Relaxed structures: Ag6InSn

In Ag6InSn, one Sn atom in 6 was replaced by Ga, Sb or Bi. All runs used one cell of 48 atoms, in which the atoms and the lattice relaxed.

Ag6InSn (P-6m2), relaxed in optPBE-vdW (VASP):
{"group": "P-6m2", "cell": {"a": 6.08, "c": 4.874}, "sites": [["Ag", "3j", 0.0083, 0.5042, 0], ["Ag", "3k", 0.1689, 0.3379, 0.5], ["In", "1a", 0, 0, 0], ["Sn", "1f", "2/3", "1/3", 0.5]]}

Ag6InSn (P-6m2), relaxed in HSE06 (our DFT code):
{"group": "P-6m2", "cell": {"a": 6.018, "c": 4.818}, "sites": [["Ag", "3j", 0.0062, 0.5031, 0], ["Ag", "3k", 0.1681, 0.3362, 0.5], ["In", "1a", 0, 0, 0], ["Sn", "1f", "2/3", "1/3", 0.5]]}

Ga substituting for Sn in Ag6InSn (P-6m2), 1 in 6, relaxed in r2SCAN (our DFT code):
{"group": "P-62m", "cell": {"a": 10.327, "c": 9.586}, "sites": [["Ag", "3f", 0, 0.4954, 0], ["Ag", "3g", 0, 0.4975, 0.5], ["Ag", "6i", 0, 0.1661, 0.2458], ["Ag", "6j", 0.1631, 0.3268, 0], ["Ag", "6k", 0.1644, 0.3324, 0.5], ["Ag", "12l", 0.1628, 0.4946, 0.2493], ["Ga", "1a", 0, 0, 0], ["In", "6i", 0, 0.666, 0.2496], ["Sn", "1b", 0, 0, 0.5], ["Sn", "2c", "1/3", "2/3", 0], ["Sn", "2d", "1/3", "2/3", 0.5]]}

Ga substituting for Sn in Ag6InSn (P-6m2), 1 in 6, relaxed in PBEsol (our DFT code):
{"group": "P-62m", "cell": {"a": 10.197, "c": 9.488}, "sites": [["Ag", "3f", 0, 0.4959, 0], ["Ag", "3g", 0, 0.4977, 0.5], ["Ag", "6i", 0, 0.166, 0.246], ["Ag", "6j", 0.1634, 0.3274, 0], ["Ag", "6k", 0.1645, 0.3325, 0.5], ["Ag", "12l", 0.1632, 0.4952, 0.2494], ["Ga", "1a", 0, 0, 0], ["In", "6i", 0, 0.6662, 0.2497], ["Sn", "1b", 0, 0, 0.5], ["Sn", "2c", "1/3", "2/3", 0], ["Sn", "2d", "1/3", "2/3", 0.5]]}

Ga substituting for Sn in Ag6InSn (P-6m2), 1 in 6, relaxed in optPBE-vdW (VASP):
{"group": "P-62m", "cell": {"a": 10.491, "c": 9.738}, "sites": [["Ag", "3f", 0, 0.5031, 0], ["Ag", "3g", 0, 0.5048, 0.5], ["Ag", "6i", 0, 0.8335, 0.2539], ["Ag", "6j", 0.1642, 0.8318, 0], ["Ag", "6k", 0.1627, 0.8359, 0.5], ["Ag", "12l", 0.1625, 0.6684, 0.2507], ["Ga", "1b", 0, 0, 0.5], ["In", "6i", 0, 0.3345, 0.2503], ["Sn", "1a", 0, 0, 0], ["Sn", "2c", "1/3", "2/3", 0], ["Sn", "2d", "1/3", "2/3", 0.5]]}

Ga substituting for Sn in Ag6InSn (P-6m2), 1 in 6, relaxed in HSE06 (our DFT code):
{"group": "P-62m", "cell": {"a": 10.383, "c": 9.642}, "sites": [["Ag", "3f", 0, 0.4981, 0], ["Ag", "3g", 0, 0.496, 0.5], ["Ag", "6i", 0, 0.1661, 0.2536], ["Ag", "6j", 0.165, 0.3328, 0], ["Ag", "6k", 0.1638, 0.3276, 0.5], ["Ag", "12l", 0.1635, 0.4958, 0.2506], ["Ga", "1b", 0, 0, 0.5], ["In", "6i", 0, 0.6664, 0.2505], ["Sn", "1a", 0, 0, 0], ["Sn", "2c", "1/3", "2/3", 0], ["Sn", "2d", "1/3", "2/3", 0.5]]}

Sb substituting for Sn in Ag6InSn (P-6m2), 1 in 6, relaxed in r2SCAN (our DFT code):
{"group": "P-62m", "cell": {"a": 10.387, "c": 9.579}, "sites": [["Ag", "3f", 0, 0.5021, 0], ["Ag", "3g", 0, 0.5016, 0.5], ["Ag", "6i", 0, 0.8278, 0.2486], ["Ag", "6j", 0.1655, 0.8318, 0], ["Ag", "6k", 0.1659, 0.8299, 0.5], ["Ag", "12l", 0.163, 0.6663, 0.2498], ["In", "6i", 0, 0.333, 0.2502], ["Sb", "1b", 0, 0, 0.5], ["Sn", "1a", 0, 0, 0], ["Sn", "2c", "1/3", "2/3", 0], ["Sn", "2d", "1/3", "2/3", 0.5]]}

Sb substituting for Sn in Ag6InSn (P-6m2), 1 in 6, relaxed in PBEsol (our DFT code):
{"group": "P-62m", "cell": {"a": 10.25, "c": 9.49}, "sites": [["Ag", "3f", 0, 0.5019, 0], ["Ag", "3g", 0, 0.501, 0.5], ["Ag", "6i", 0, 0.8285, 0.2488], ["Ag", "6j", 0.1655, 0.8317, 0], ["Ag", "6k", 0.1655, 0.83, 0.5], ["Ag", "12l", 0.1633, 0.666, 0.2499], ["In", "6i", 0, 0.3327, 0.2503], ["Sb", "1b", 0, 0, 0.5], ["Sn", "1a", 0, 0, 0], ["Sn", "2c", "1/3", "2/3", 0], ["Sn", "2d", "1/3", "2/3", 0.5]]}

Sb substituting for Sn in Ag6InSn (P-6m2), 1 in 6, relaxed in optPBE-vdW (VASP):
{"group": "P-62m", "cell": {"a": 10.55, "c": 9.745}, "sites": [["Ag", "3f", 0, 0.5023, 0], ["Ag", "3g", 0, 0.5021, 0.5], ["Ag", "6i", 0, 0.8279, 0.2489], ["Ag", "6j", 0.1648, 0.8313, 0], ["Ag", "6k", 0.1652, 0.8296, 0.5], ["Ag", "12l", 0.1625, 0.6665, 0.2498], ["In", "6i", 0, 0.3331, 0.2504], ["Sb", "1b", 0, 0, 0.5], ["Sn", "1a", 0, 0, 0], ["Sn", "2c", "1/3", "2/3", 0], ["Sn", "2d", "1/3", "2/3", 0.5]]}

Sb substituting for Sn in Ag6InSn (P-6m2), 1 in 6, relaxed in HSE06 (our DFT code):
{"group": "P-62m", "cell": {"a": 10.437, "c": 9.633}, "sites": [["Ag", "3f", 0, 0.5018, 0], ["Ag", "3g", 0, 0.5011, 0.5], ["Ag", "6i", 0, 0.8292, 0.2489], ["Ag", "6j", 0.1658, 0.8323, 0], ["Ag", "6k", 0.1661, 0.8306, 0.5], ["Ag", "12l", 0.1638, 0.6666, 0.2499], ["In", "6i", 0, 0.3332, 0.2502], ["Sb", "1b", 0, 0, 0.5], ["Sn", "1a", 0, 0, 0], ["Sn", "2c", "1/3", "2/3", 0], ["Sn", "2d", "1/3", "2/3", 0.5]]}

Bi substituting for Sn in Ag6InSn (P-6m2), 1 in 6, relaxed in r2SCAN (our DFT code):
{"group": "P-62m", "cell": {"a": 10.411, "c": 9.585}, "sites": [["Ag", "3f", 0, 0.5011, 0], ["Ag", "3g", 0, 0.4997, 0.5], ["Ag", "6i", 0, 0.8241, 0.2459], ["Ag", "6j", 0.1663, 0.831, 0], ["Ag", "6k", 0.1663, 0.8264, 0.5], ["Ag", "12l", 0.1626, 0.6637, 0.2495], ["Bi", "1b", 0, 0, 0.5], ["In", "6i", 0, 0.3304, 0.251], ["Sn", "1a", 0, 0, 0], ["Sn", "2c", "1/3", "2/3", 0], ["Sn", "2d", "1/3", "2/3", 0.5]]}

Bi substituting for Sn in Ag6InSn (P-6m2), 1 in 6, relaxed in PBEsol (our DFT code):
{"group": "P-62m", "cell": {"a": 10.274, "c": 9.496}, "sites": [["Ag", "3f", 0, 0.5007, 0], ["Ag", "3g", 0, 0.4988, 0.5], ["Ag", "6i", 0, 0.175, 0.254], ["Ag", "6j", 0.1659, 0.3394, 0], ["Ag", "6k", 0.1665, 0.3353, 0.5], ["Ag", "12l", 0.163, 0.4993, 0.2505], ["Bi", "1a", 0, 0, 0], ["In", "6i", 0, 0.6696, 0.249], ["Sn", "1b", 0, 0, 0.5], ["Sn", "2c", "1/3", "2/3", 0], ["Sn", "2d", "1/3", "2/3", 0.5]]}

Bi substituting for Sn in Ag6InSn (P-6m2), 1 in 6, relaxed in optPBE-vdW (VASP):
{"group": "P-62m", "cell": {"a": 10.573, "c": 9.753}, "sites": [["Ag", "3f", 0, 0.5015, 0], ["Ag", "3g", 0, 0.5001, 0.5], ["Ag", "6i", 0, 0.8245, 0.2463], ["Ag", "6j", 0.1654, 0.8305, 0], ["Ag", "6k", 0.1654, 0.8261, 0.5], ["Ag", "12l", 0.1622, 0.6641, 0.2494], ["Bi", "1b", 0, 0, 0.5], ["In", "6i", 0, 0.3308, 0.2511], ["Sn", "1a", 0, 0, 0], ["Sn", "2c", "1/3", "2/3", 0], ["Sn", "2d", "1/3", "2/3", 0.5]]}

Bi substituting for Sn in Ag6InSn (P-6m2), 1 in 6, relaxed in HSE06 (our DFT code):
{"group": "P-62m", "cell": {"a": 10.464, "c": 9.639}, "sites": [["Ag", "3f", 0, 0.5004, 0], ["Ag", "3g", 0, 0.4993, 0.5], ["Ag", "6i", 0, 0.8259, 0.2463], ["Ag", "6j", 0.1662, 0.8311, 0], ["Ag", "6k", 0.1666, 0.8272, 0.5], ["Ag", "12l", 0.1633, 0.6642, 0.2495], ["Bi", "1b", 0, 0, 0.5], ["In", "6i", 0, 0.3308, 0.2509], ["Sn", "1a", 0, 0, 0], ["Sn", "2c", "1/3", "2/3", 0], ["Sn", "2d", "1/3", "2/3", 0.5]]}
